Relaxed structures: Ni2CuAl4

Films of Ni2CuAl4 with (11-20) faces were cut to different thicknesses. Each has the bulk's composition, and bare surfaces. Indices refer to the conventional cell of the ordered crystal (R-3m). The in-plane lattice was held at the bulk's, and all atoms relaxed.

The (11-20) surface of Ni2CuAl4 (R-3m), 4.1 Å film, relaxed in r2SCAN:
14
Lattice="6.9387 0.0025 0 -2.377 6.6166 0 0 0 15.0283" pbc="T T F"
Al 5.758 0.738 6.394
Al -1.196 5.881 6.394
Cu -1.188 3.308 6.466
Ni 1.011 1.729 6.646
Al 3.357 2.497 6.63
Al 1.205 4.122 6.63
Ni 3.551 4.89 6.646
Al 2.393 0.814 8.399
Ni 4.74 1.582 8.382
Ni -0.178 5.038 8.382
Al 2.168 5.805 8.399
Cu 0 0 8.563
Al -0.008 2.573 8.634
Al 4.57 4.046 8.634

The (11-20) surface of Ni2CuAl4 (R-3m), 4.1 Å film, relaxed in PBEsol:
14
Lattice="6.9273 0 0 -2.3755 6.6124 0 0 0 15.0283" pbc="T T F"
Al 5.735 0.728 6.376
Al -1.183 5.885 6.376
Cu -1.188 3.306 6.482
Al 3.348 2.485 6.611
Al 1.203 4.128 6.611
Ni 1 1.728 6.653
Ni 3.552 4.885 6.653
Al 2.391 0.822 8.417
Ni 4.74 1.578 8.375
Ni -0.188 5.034 8.375
Al 2.161 5.791 8.417
Cu 0 0 8.546
Al 0.004 2.579 8.653
Al 4.548 4.034 8.653

The (11-20) surface of Ni2CuAl4 (R-3m), 6.1 Å film, relaxed in r2SCAN:
21
Lattice="6.9387 0.0025 0 -2.377 6.6166 0 0 0 17.0565" pbc="T T F"
Al 5.718 0.749 6.406
Al -1.156 5.87 6.406
Cu -1.188 3.308 6.496
Ni 1.044 1.697 6.58
Al 3.354 2.465 6.556
Al 1.207 4.154 6.556
Ni 3.518 4.922 6.58
Cu 0 0 8.528
Al 2.37 0.855 8.528
Ni 4.71 1.611 8.528
Al 0.068 2.546 8.528
Al 4.494 4.073 8.528
Ni -0.148 5.008 8.528
Al 2.192 5.765 8.528
Ni 1.044 1.697 10.477
Al 3.354 2.465 10.501
Al 1.207 4.154 10.501
Ni 3.518 4.922 10.477
Cu -1.188 3.308 10.561
Al 5.718 0.749 10.651
Al -1.156 5.87 10.651

The (11-20) surface of Ni2CuAl4 (R-3m), 6.1 Å film, relaxed in PBEsol:
21
Lattice="6.9273 0 0 -2.3755 6.6124 0 0 0 17.0565" pbc="T T F"
Al 5.698 0.742 6.395
Al -1.146 5.87 6.395
Al 3.348 2.454 6.544
Cu -1.188 3.306 6.498
Al 1.204 4.158 6.544
Ni 1.034 1.696 6.581
Ni 3.518 4.916 6.581
Cu 0 0 8.528
Al 2.368 0.86 8.528
Ni 4.71 1.602 8.528
Al 0.073 2.555 8.528
Al 4.479 4.057 8.528
Ni -0.158 5.01 8.528
Al 2.184 5.753 8.528
Ni 1.034 1.696 10.475
Al 3.348 2.454 10.513
Al 1.204 4.158 10.513
Ni 3.518 4.916 10.475
Cu -1.188 3.306 10.559
Al 5.698 0.742 10.661
Al -1.146 5.87 10.661

The (11-20) surface of Ni2CuAl4 (R-3m), 8.1 Å film, relaxed in r2SCAN:
28
Lattice="6.9387 0.0025 0 -2.377 6.6166 0 0 0 19.0848" pbc="T T F"
Al 5.74 0.75 6.411
Al -1.178 5.869 6.411
Al 3.348 2.484 6.537
Cu -1.188 3.308 6.533
Al 1.214 4.135 6.537
Ni 1.041 1.698 6.593
Ni 3.521 4.921 6.593
Al 2.384 0.864 8.486
Ni 4.689 1.644 8.49
Ni -0.127 4.975 8.49
Al 2.177 5.755 8.486
Cu 0 0 8.555
Al 0.105 2.542 8.555
Al 4.457 4.077 8.555
Al 5.645 0.769 10.53
Cu -1.188 3.308 10.53
Al -1.084 5.85 10.53
Ni 1.061 1.666 10.595
Al 3.366 2.447 10.598
Al 1.196 4.172 10.598
Ni 3.501 4.953 10.595
Al 2.402 0.827 12.548
Ni 4.709 1.613 12.492
Ni -0.147 5.006 12.492
Al 2.159 5.793 12.548
Cu 0 0 12.552
Al 0.01 2.561 12.674
Al 4.551 4.058 12.674

The (11-20) surface of Ni2CuAl4 (R-3m), 8.1 Å film, relaxed in PBEsol:
28
Lattice="6.9273 0 0 -2.3755 6.6124 0 0 0 19.0848" pbc="T T F"
Al 5.714 0.744 6.395
Al -1.162 5.868 6.395
Al 3.342 2.473 6.523
Cu -1.188 3.306 6.538
Al 1.21 4.139 6.523
Ni 1.03 1.695 6.593
Ni 3.522 4.917 6.593
Cu 0 0 8.543
Al 2.382 0.868 8.489
Ni 4.689 1.637 8.49
Ni -0.137 4.975 8.49
Al 2.17 5.744 8.489
Al 0.11 2.548 8.558
Al 4.442 4.064 8.558
Al 5.63 0.758 10.527
Cu -1.188 3.306 10.542
Al -1.078 5.854 10.527
Ni 1.051 1.669 10.595
Al 3.358 2.438 10.596
Al 1.194 4.175 10.596
Ni 3.501 4.943 10.595
Cu 0 0 12.547
Ni 4.709 1.611 12.491
Ni -0.157 5.001 12.491
Al 2.398 0.833 12.561
Al 2.154 5.779 12.561
Al 0.026 2.562 12.69
Al 4.526 4.05 12.69
